Computed properties of LiLuPtGe (F-43m)

This crystal was built from LiLuNiGe (F-43m) by replacing Ni by Pt.

The geometry is from PBEsol (GPAW, 600 eV cutoff) under symmetry constraints. Values from the hybrid HSE06 (VASP), the machine-learned potential MACE-MPA-0 and r2SCAN (GPAW) follow a separate relaxation.

Computing times, on virtual CPUs of a shared Intel Xeon server
Method | k-points | One run
PBEsol (GPAW) | 8×8×8 | 39 s on 2 CPUs
r2SCAN (GPAW) | 8×8×8 | 2.3 min on 2 CPUs
MS1 (VASP) | 8×8×8 | not given
HSE06 (VASP) | 4×4×4 | not given
HSEsol (VASP) | 4×4×4 | not given
MACE-MPA-0 | n/a | under 1 s on 1 CPU
One run is the wall time to compute the 4-atom cell from scratch, at fixed geometry with those k-points, plus any analysis of its bands, orbitals and charges, which differs between methods. Semilocal runs correct the energies, forces and stresses of HSE06 (VASP) and HSEsol (VASP) for a coarse k-mesh, and a single run's time leaves them out.

Spin-orbit coupling is left out of the properties listed below, though the crystal holds Pt. The HSE06 k-mesh is coarse, which can put its gap about 0.05 eV off.

The crystal is cubic (F-43m). Its primitive cell in POSCAR format:
LiLuPtGe
1.0
0 3.1876 3.1876
3.1876 0 3.1876
3.1876 3.1876 0
Li Pt Ge Lu
1 1 1 1
Direct
0 0 0
0.5 0.5 0.5
0.25 0.25 0.25
0.75 0.75 0.75

Property | PBEsol | HSE06 | MACE-MPA-0 | r2SCAN
Band gap (eV) | 0.34 | 0.82 | n/a | 0.47
Formation energy (eV/atom) | −0.850 | −0.958 | −0.857 | −0.895
Volume per atom (Å³) | 16.19 | 16.57 | 16.75 | 16.48
Bulk modulus (GPa) | 115 | n/a | 124 | 113
Harmonic-mean electron mass (m_e) | 0.261 | 0.852 | n/a | 0.247
Harmonic-mean hole mass (m_e) | 0.22 | 0.19 | n/a | 0.19
Shear modulus (GPa) | 48 | n/a | 50 | 45
Debye temperature from elasticity (K) | 268 | n/a | 276 | 262
Highest TO phonon at Γ (cm⁻¹) | 351 | n/a | 403 | 336

In PBEsol the gap is indirect; the valence edge is mainly Lu d and Pt p; the conduction edge is mainly Ge s and Pt s. The hybrid HSEsol in the program VASP disagrees on the harmonic-mean electron mass, giving 5.635 m_e.

At 0 K, PBEsol finds no imaginary vibration at the zone centre.